Relaxed structures: WPtPd

Films of WPtPd with (100) faces were cut to different thicknesses. Each has the bulk's composition, and bare surfaces. Indices refer to the conventional cell of the ordered crystal (Imm2). The in-plane lattice was held at the bulk's, and all atoms relaxed.

The (100) surface of WPtPd (Imm2), 4.1 Å film, relaxed in PBEsol:
9
Lattice="3.9214 0 0 0 8.2029 0 0 0 15.7568" pbc="T T F"
Pt 1.961 1.349 6.533
Pd 1.961 6.852 6.523
W 1.961 4.091 6.725
W 0 0.026 7.878
Pd 0 2.685 7.878
Pt 0 5.516 7.878
W 1.961 4.091 9.031
Pt 1.961 1.349 9.224
Pd 1.961 6.852 9.233

The (100) surface of WPtPd (Imm2), 5.5 Å film, relaxed in PBEsol:
12
Lattice="3.9214 0 0 0 8.2029 0 0 0 17.1352" pbc="T T F"
Pd 1.961 6.879 6.416
Pt 1.961 1.381 6.607
W 1.961 4.085 6.999
Pt 0 5.493 7.615
W 0 8.191 7.625
Pd 0 2.682 7.868
Pd 1.961 6.784 9.267
Pt 1.961 1.391 9.52
W 1.961 4.089 9.51
W 0 8.187 10.136
Pt 0 5.482 10.528
Pd 0 2.777 10.719

The (100) surface of WPtPd (Imm2), 6.9 Å film, relaxed in PBEsol:
15
Lattice="3.9214 0 0 0 8.2029 0 0 0 18.5135" pbc="T T F"
Pd 1.961 6.878 6.507
Pt 1.961 1.374 6.605
W 1.961 4.111 6.728
Pt 0 5.46 7.685
Pd 0 2.742 7.814
W 0 8.201 7.775
Pt 1.961 1.292 9.257
W 1.961 4.115 9.257
Pd 1.961 6.786 9.257
Pd 0 2.742 10.7
W 0 8.201 10.739
Pt 0 5.46 10.829
W 1.961 4.111 11.785
Pt 1.961 1.374 11.908
Pd 1.961 6.878 12.007
